Relaxed structures: In6Al2N5P3

In In6Al2N5P3, one Al atom in 4 (next to 1 N) was replaced by Co or Ge. All runs used one cell of 32 atoms, in which the atoms and the lattice relaxed.

In6Al2N5P3 (P1), relaxed in r2SCAN:
32
Lattice="-6.8273 1.8531 0.0515 -0.0003 7.411 0.0002 -0.6397 -1.8531 -11.1204" pbc="T T T"
N -3.703 1.852 -10.234
N -3.703 5.558 -10.234
N -7.227 1.852 -9.833
N -7.227 5.558 -9.833
In -1.606 1.852 -9.475
In -1.606 5.557 -9.475
In -5.249 1.853 -8.691
In -5.25 5.558 -8.691
N -5.116 3.705 -7.466
N -5.116 7.411 -7.466
P -2.338 1.854 -7.057
P -2.339 5.559 -7.056
Al -3.565 0.001 -6.323
Al -3.565 3.706 -6.323
In -6.835 3.705 -6.17
In -6.835 7.41 -6.169
P -6.715 1.852 -4.592
P -6.716 5.557 -4.591
N -3.541 3.706 -4.386
N -3.541 7.412 -4.386
Al -1.892 0.001 -3.487
In -4.494 1.853 -3.509
Al -1.892 3.706 -3.487
In -4.494 5.559 -3.508
P -1.584 1.853 -2.094
P -1.584 5.559 -2.094
N -5.075 1.853 -1.39
N -5.075 5.558 -1.39
In -6.129 3.706 -0.873
In -6.129 7.411 -0.873
In -3.253 1.853 -0.237
In -3.253 5.558 -0.237

In6Al2N5P3 (started in P1), relaxed in PBEsol (doubtful: it relaxed to a cell whose proportions differ from the given one's by over 8%):
{"group": "Cm", "cell": {"a": 13.63, "b": 3.689, "c": 12.736, "beta": 119.34}, "sites": [["Al", "2a", 0.2182, 0.5, 0.6849], ["Al", "2a", 0.4794, 0, 0.4294], ["In", "2a", 0.0141, 0.5, 0.9176], ["In", "2a", 0.0267, 0, 0.6823], ["In", "2a", 0.2456, 0, 0.4404], ["In", "2a", 0.2518, 0, 0.9764], ["In", "2a", 0.2594, 0.5, 0.2146], ["In", "2a", 0.4961, 0.5, 0.1471], ["N", "2a", 0.06, 0.5, 0.6038], ["N", "2a", 0.0682, 0.5, 0.1112], ["N", "2a", 0.0709, 0, 0.872], ["N", "2a", 0.3115, 0.5, 0.0778], ["N", "2a", 0.3187, 0, 0.3245], ["P", "2a", 0.0405, 0, 0.364], ["P", "2a", 0.2992, 0, 0.8108], ["P", "2a", 0.3195, 0.5, 0.5831]]}

Co substituting for Al (next to 1 N) in In6Al2N5P3 (P1), 1 in 4, relaxed in r2SCAN:
32
Lattice="-6.7974 1.8392 -0.0241 -0.0148 7.3018 -0.0059 -0.7539 -1.815 -11.1482" pbc="T T T"
N -3.729 1.842 -10.348
N -3.783 5.482 -10.268
N -7.273 1.851 -9.944
N -7.274 5.502 -9.932
In -1.675 1.84 -9.517
In -1.694 5.482 -9.502
In -5.31 1.85 -8.815
In -5.349 5.487 -8.741
N -5.227 0.058 -7.532
N -5.188 3.627 -7.492
P -2.387 1.848 -7.118
P -2.428 5.507 -7.099
Al -3.672 0.043 -6.421
Al -3.629 3.659 -6.358
In -6.915 3.579 -6.196
In -6.938 7.399 -6.2
P -6.703 5.493 -4.702
N -3.684 7.38 -4.53
P -6.964 1.841 -4.391
N -3.567 3.649 -4.42
In -4.581 1.848 -3.553
In -4.495 5.506 -3.568
Co -2.104 -0.022 -3.506
Al -1.903 3.63 -3.538
P -1.518 1.649 -2.23
P -1.518 5.623 -2.224
N -5.028 5.485 -1.455
N -4.998 1.838 -1.423
In -6.097 3.651 -0.953
In -6.099 7.318 -0.943
In -3.168 1.798 -0.312
In -3.19 5.504 -0.327

Co substituting for Al (next to 1 N) in In6Al2N5P3 (P1), 1 in 4, relaxed in PBEsol (doubtful: it relaxed to a cell whose proportions differ from the given one's by over 8%):
32
Lattice="-6.7756 1.8299 -0.0329 -0.0176 7.2543 -0.0066 -0.765 -1.8019 -11.1367" pbc="T T T"
N -3.718 1.831 -10.342
N -3.776 5.448 -10.259
N -7.257 1.843 -9.946
N -7.258 5.47 -9.936
In -1.675 1.829 -9.511
In -1.697 5.447 -9.497
In -5.306 1.841 -8.824
In -5.348 5.452 -8.745
N -5.232 0.062 -7.541
N -5.188 3.603 -7.496
P -2.382 1.843 -7.117
P -2.429 5.474 -7.1
Al -3.681 0.049 -6.426
Al -3.638 3.639 -6.348
In -6.903 3.552 -6.196
In -6.931 7.365 -6.202
P -6.667 5.464 -4.692
N -3.689 7.349 -4.538
P -6.981 1.834 -4.353
N -3.571 3.623 -4.414
In -4.461 5.477 -3.551
Co -2.142 -0.028 -3.511
In -4.581 1.841 -3.546
Al -1.901 3.598 -3.534
P -1.507 1.612 -2.246
P -1.51 5.598 -2.239
N -5.01 5.451 -1.453
N -4.974 1.829 -1.424
In -6.083 3.627 -0.962
In -6.085 7.274 -0.954
In -3.144 1.785 -0.322
In -3.17 5.469 -0.334

Ge substituting for Al (next to 1 N) in In6Al2N5P3 (P1), 1 in 4, relaxed in r2SCAN:
32
Lattice="-6.8451 1.8537 0.0373 -0.0004 7.4132 -0.0008 -0.6645 -1.8521 -11.1706" pbc="T T T"
N -3.72 1.854 -10.308
N -3.727 5.562 -10.285
N -7.259 1.852 -9.877
N -7.26 5.563 -9.878
In -1.619 1.853 -9.537
In -1.621 5.562 -9.532
In -5.279 1.851 -8.746
In -5.284 5.564 -8.735
N -5.141 3.7 -7.497
N -5.12 7.423 -7.475
P -2.362 1.859 -7.103
P -2.367 5.555 -7.099
Al -3.556 0.003 -6.359
Al -3.596 3.703 -6.367
In -6.879 7.395 -6.25
In -6.879 3.733 -6.242
P -6.755 1.854 -4.656
P -6.741 5.569 -4.636
N -3.585 3.7 -4.43
N -3.531 7.417 -4.374
Al -1.923 3.707 -3.58
Ge -1.842 0.001 -3.469
In -4.526 1.871 -3.507
In -4.531 5.54 -3.519
P -1.6 1.869 -2.123
P -1.606 5.546 -2.124
N -5.101 1.852 -1.413
N -5.101 5.559 -1.413
In -6.137 7.413 -0.853
In -6.133 3.705 -0.847
In -3.29 1.844 -0.228
In -3.294 5.57 -0.227

Ge substituting for Al (next to 1 N) in In6Al2N5P3 (P1), 1 in 4, relaxed in PBEsol (doubtful: it relaxed to a cell whose proportions differ from the given one's by over 8%):
32
Lattice="-6.826 1.847 0.0332 -0.0003 7.3868 -0.0011 -0.6691 -1.8451 -11.1422" pbc="T T T"
N -3.71 1.848 -10.279
N -3.717 5.543 -10.259
N -7.244 1.845 -9.858
N -7.245 5.543 -9.858
In -1.617 1.847 -9.512
In -1.619 5.543 -9.509
In -5.272 1.844 -8.73
In -5.278 5.546 -8.72
N -5.143 3.688 -7.495
N -5.117 7.397 -7.47
P -2.365 1.853 -7.089
P -2.37 5.534 -7.087
Al -3.605 3.69 -6.352
Al -3.56 0.003 -6.336
In -6.87 3.725 -6.231
In -6.871 7.368 -6.242
P -6.73 1.847 -4.654
P -6.716 5.552 -4.625
N -3.594 3.686 -4.418
N -3.53 7.39 -4.355
Al -1.923 3.693 -3.582
Ge -1.832 0.001 -3.456
In -4.515 1.861 -3.496
In -4.514 5.523 -3.505
P -1.585 1.871 -2.114
P -1.591 5.516 -2.114
N -5.085 1.845 -1.408
N -5.083 5.539 -1.408
In -6.114 3.692 -0.85
In -6.119 7.386 -0.855
In -3.272 1.838 -0.232
In -3.276 5.55 -0.23
